Relaxed structures: LaIrGe3

One point defect at a time was put into LaIrGe3: Ir-on-Ge antisite (4-fold site); La vacancy. The perfect cell has 25 atoms. Its lattice was held, and the atoms relaxed.

A neutral Ir-on-Ge antisite (4-fold site) in LaIrGe3 (I4mm), 25-atom cell, relaxed in PBE:
25
Lattice="2.2369 -6.7107 5.0867 -2.2369 6.7107 5.0867 -6.7107 -2.2369 -5.0867" pbc="T T T"
Ir -6.68 -2.255 -2.671
Ge -4.46 -2.246 -1.592
Ge -6.711 0 -1.619
Ge -4.476 -8.76 -0.015
Ge -4.472 -4.662 -0.015
Ge -4.432 0.002 -0.029
La -6.688 -2.235 0.828
La -2.237 -2.237 0.806
La -6.733 2.235 0.828
Ir -4.504 -4.456 2.416
Ir -0.066 -4.473 2.384
Ir -4.408 0 2.384
Ir -4.474 4.474 2.418
Ge -2.272 -4.433 3.446
Ge -2.201 -0.041 3.446
Ge 0.053 -6.68 3.462
Ge 0.051 -2.271 3.474
Ge -4.524 -2.202 3.474
Ge -4.527 2.206 3.462
Ge -2.251 4.483 3.495
Ir -6.711 0 3.685
Ge -2.237 -2.237 5.077
Ge -2.278 2.235 5.058
La -0.063 -4.464 5.954
La -4.411 -0.01 5.954

A neutral La vacancy in LaIrGe3 (I4mm), 25-atom cell, relaxed in PBE:
{"group": "I4", "cell": {"a": 10.004, "c": 10.173}, "sites": [["Ge", "2a", 0, 0, 0.9944], ["Ge", "4b", 0, 0.5, 0.3474], ["Ge", "8c", 0.0969, 0.8028, 0.3468], ["Ge", "8c", 0.0996, 0.2895, 0.5036], ["Ge", "8c", 0.0996, 0.8003, 0.8342], ["Ir", "2a", 0, 0, 0.2326], ["Ir", "8c", 0.1026, 0.3056, 0.7391], ["La", "8c", 0.0998, 0.3005, 0.08]]}
